Relaxed structures: Zr3GaO

One point defect at a time was put into Zr3GaO: Zr vacancy (14-fold site); Ga-on-Zr antisite (15-fold site). The perfect cell has 30 atoms. Its lattice was held, and the atoms relaxed.

Zr3GaO (Cmcm), relaxed in r2SCAN+D3(BJ)+SOC:
{"group": "Cmcm", "cell": {"a": 3.469, "b": 11.116, "c": 8.674}, "sites": [["Ga", "4c", 0, 0.2525, 0.75], ["O", "4a", 0, 0, 0], ["Zr", "4c", 0, 0.0547, 0.25], ["Zr", "8f", 0, 0.3679, 0.05]]}
